Relaxed structures: Ba2SrTi3O9

In Ba2SrTi3O9, every Ti atom was replaced by Zr, Nb, Sn or Hf. Each began in the structure of Ba2SrTi3O9, and the atoms and the lattice relaxed within its symmetry.

Ba2SrTi3O9 (Cm), relaxed in PBEsol (VASP):
{"group": "Cm", "cell": {"a": 16.801, "b": 5.597, "c": 3.953, "beta": 90.11}, "sites": [["Ba", "2a", 0.1672, 0.5, 0.998], ["Ba", "2a", 0.3337, 0, 0.9984], ["O", "2a", 0.0034, 0.5, 0.9865], ["O", "2a", 0.1678, 0, 0.9868], ["O", "2a", 0.3402, 0.5, 0.9871], ["O", "4b", 0.0859, 0.246, 0.4882], ["O", "4b", 0.2544, 0.2525, 0.4906], ["O", "4b", 0.4225, 0.2522, 0.4886], ["Sr", "2a", 0.4987, 0.5, 0.0034], ["Ti", "2a", 0.1624, 0, 0.5054], ["Ti", "2a", 0.3323, 0.5, 0.5056], ["Ti", "2a", 0.4978, 0, 0.5073]]}

Ba2SrNb3O9 (Cmmm), relaxed in vdW-DF-C09 (SIESTA):
{"group": "Cmmm", "cell": {"a": 5.762, "b": 17.269, "c": 4.062}, "sites": [["Ba", "4j", 0, 0.1666, 0.5], ["Nb", "2a", 0, 0, 0], ["Nb", "4i", 0, 0.3344, 0], ["O", "2d", 0, 0, 0.5], ["O", "4e", 0.25, 0.25, 0], ["O", "4j", 0, 0.3358, 0.5], ["O", "8p", 0.2465, 0.4184, 0], ["Sr", "2c", 0, 0.5, 0.5]]}

Ba2SrSn3O9 (Cmmm), relaxed in vdW-DF-C09 (SIESTA):
{"group": "Cmmm", "cell": {"a": 5.857, "b": 17.556, "c": 4.14}, "sites": [["Ba", "4j", 0, 0.1657, 0.5], ["O", "2d", 0, 0, 0.5], ["O", "4e", 0.25, 0.25, 0], ["O", "4j", 0, 0.3371, 0.5], ["O", "8p", 0.2456, 0.4186, 0], ["Sn", "2a", 0, 0, 0], ["Sn", "4i", 0, 0.3342, 0], ["Sr", "2c", 0, 0.5, 0.5]]}

Ba2SrHf3O9 (Cmmm), relaxed in vdW-DF-C09 (SIESTA):
{"group": "Cmmm", "cell": {"a": 5.868, "b": 17.585, "c": 4.147}, "sites": [["Ba", "4j", 0, 0.1663, 0.5], ["Hf", "2a", 0, 0, 0], ["Hf", "4i", 0, 0.3343, 0], ["O", "2d", 0, 0, 0.5], ["O", "4e", 0.25, 0.25, 0], ["O", "4j", 0, 0.3362, 0.5], ["O", "8p", 0.2473, 0.4179, 0], ["Sr", "2c", 0, 0.5, 0.5]]}

Ba2SrSn3O9 (C2/m), held on the lattice of Ba2SrTi3O9, relaxed in PBEsol (VASP):
{"group": "C2/m", "cell": {"a": 16.801, "b": 5.597, "c": 3.953, "beta": 90.11}, "sites": [["Ba", "4i", 0.1657, 0.5, 0.5], ["O", "2d", 0, 0.5, 0.5], ["O", "4e", 0.25, 0.25, 0], ["O", "4i", 0.1634, 0, 0.5], ["O", "8j", 0.0813, 0.2449, 0.9997], ["Sn", "2b", 0, 0.5, 0], ["Sn", "4i", 0.166, 0, 0], ["Sr", "2c", 0, 0, 0.5]]}

Ba2SrSn3O9 (C2/m), held on the lattice of Ba2SrTi3O9, relaxed in vdW-DF-C09 (SIESTA):
{"group": "C2/m", "cell": {"a": 16.825, "b": 5.609, "c": 3.96, "beta": 90.07}, "sites": [["Ba", "4i", 0.1656, 0.5, 0.5], ["O", "2d", 0, 0.5, 0.5], ["O", "4e", 0.25, 0.25, 0], ["O", "4i", 0.1629, 0, 0.5], ["O", "8j", 0.081, 0.2441, 0.9998], ["Sn", "2b", 0, 0.5, 0], ["Sn", "4i", 0.166, 0, 0], ["Sr", "2c", 0, 0, 0.5]]}
